Relaxed structures: Ag2HgSiSeTe3

In Ag2HgSiSeTe3, a fraction x of the Ag atoms was replaced by Na. Every composition used one cell of 8 atoms with 2 of these sites, and the atoms and the lattice relaxed.

Ag2HgSiSeTe3 (Cm), relaxed in SG4 (VASP):
{"group": "Cm", "cell": {"a": 8.906, "b": 8.684, "c": 7.356, "beta": 126.1}, "sites": [["Ag", "4b", 0.471, 0.2739, 0.9989], ["Hg", "2a", 0.0683, 0.5, 0.5134], ["Se", "2a", 0.1351, 0, 0.2749], ["Si", "2a", 0.0082, 0, 0.4654], ["Te", "2a", 0.153, 0.5, 0.2036], ["Te", "4b", 0.1003, 0.2256, 0.7334]]}

Ag2HgSiSeTe3 (Cm), relaxed in LDA (GPAW):
{"group": "Cm", "cell": {"a": 8.603, "b": 8.668, "c": 7.343, "beta": 125.17}, "sites": [["Ag", "4b", 0.491, 0.2651, 0.0004], ["Hg", "2a", 0.017, 0.5, 0.4935], ["Se", "2a", 0.1205, 0, 0.2573], ["Si", "2a", 0.0095, 0, 0.4756], ["Te", "2a", 0.1489, 0.5, 0.2224], ["Te", "4b", 0.1148, 0.2273, 0.7361]]}

NaAgHgSiSeTe3 (P1), relaxed in SG4 (VASP):
8
Lattice="4.266 -4.3154 -0.3064 4.1416 4.1898 0.2616 -4.1901 0.4645 6.4954" pbc="T T T"
Na 4.374 -3.163 0.076
Te 2.166 -1.806 1.643
Te 2.155 2.905 1.794
Si 1.995 -3.869 3.067
Hg 1.814 0.563 3.298
Se 4.239 0.015 4.514
Te -0.346 0.146 5.047
Ag 0.146 2.349 6.588

NaAgHgSiSeTe3 (P1), relaxed in LDA (GPAW):
8
Lattice="4.2273 -4.249 -0.2876 4.1449 4.1675 0.2206 -4.1889 0.3996 6.4001" pbc="T T T"
Na 4.303 -3.055 0.052
Ag 4.252 1.952 0.093
Te 2.126 -1.816 1.601
Te 2.13 2.81 1.736
Si 1.999 -3.855 3.041
Hg 1.828 0.493 3.232
Se 4.241 0.026 4.434
Te -0.305 0.142 4.991

NaAgHgSiSeTe3 (P1), relaxed in r2SCAN (our DFT code):
8
Lattice="4.3939 -4.3978 -0.1232 4.3267 4.3271 0.1602 -4.284 0.2262 6.5434" pbc="T T T"
Na 4.559 -2.714 -0.049
Te 2.235 -2.176 1.815
Te 2.336 2.651 1.926
Hg 1.831 0.248 3.293
Si 6.378 0.123 3.484
Se 4.477 -0.071 4.668
Te -0.366 0.144 5.081
Ag 0.257 2.4 6.634

NaAgHgSiSeTe3 (P1), relaxed in HSE06 (our DFT code):
8
Lattice="4.3657 -4.4035 -0.1011 4.3092 4.3428 0.1366 -4.262 0.183 6.6195" pbc="T T T"
Ag 4.447 2.209 0.096
Te 2.187 -2.238 1.855
Te 2.281 2.606 1.965
Hg 1.928 0.178 3.344
Si 6.367 0.095 3.514
Se 4.486 -0.075 4.747
Te -0.327 0.147 5.079
Na 0.223 -2.449 6.555

Na2HgSiSeTe3 (Cm), relaxed in r2SCAN (our DFT code):
{"group": "Cm", "cell": {"a": 8.361, "b": 8.703, "c": 7.319, "beta": 111.06}, "sites": [["Hg", "2a", 0.4612, 0, 0.5034], ["Na", "4b", 0.0642, 0.2369, 0.9574], ["Se", "2a", 0.3216, 0.5, 0.7415], ["Si", "2a", 0.4695, 0.5, 0.5365], ["Te", "2a", 0.2798, 0, 0.7803], ["Te", "4b", 0.4161, 0.2797, 0.3009]]}

Na2HgSiSeTe3 (Cm), relaxed in HSE06 (our DFT code):
{"group": "Cm", "cell": {"a": 8.369, "b": 8.687, "c": 7.395, "beta": 111.38}, "sites": [["Hg", "2a", 0.466, 0, 0.5077], ["Na", "4b", 0.0617, 0.2336, 0.9627], ["Se", "2a", 0.3237, 0.5, 0.7357], ["Si", "2a", 0.4705, 0.5, 0.5323], ["Te", "2a", 0.2793, 0, 0.7739], ["Te", "4b", 0.4148, 0.2782, 0.3016]]}

Na2HgSiSeTe3 (Cm), relaxed in LDA (SIESTA):
{"group": "Cm", "cell": {"a": 8.177, "b": 8.586, "c": 7.011, "beta": 109.99}, "sites": [["Hg", "2a", 0.4714, 0, 0.5207], ["Na", "4b", 0.0672, 0.247, 0.9445], ["Se", "2a", 0.3186, 0.5, 0.7604], ["Si", "2a", 0.4649, 0.5, 0.531], ["Te", "2a", 0.2764, 0, 0.7926], ["Te", "4b", 0.4135, 0.2745, 0.2923]]}
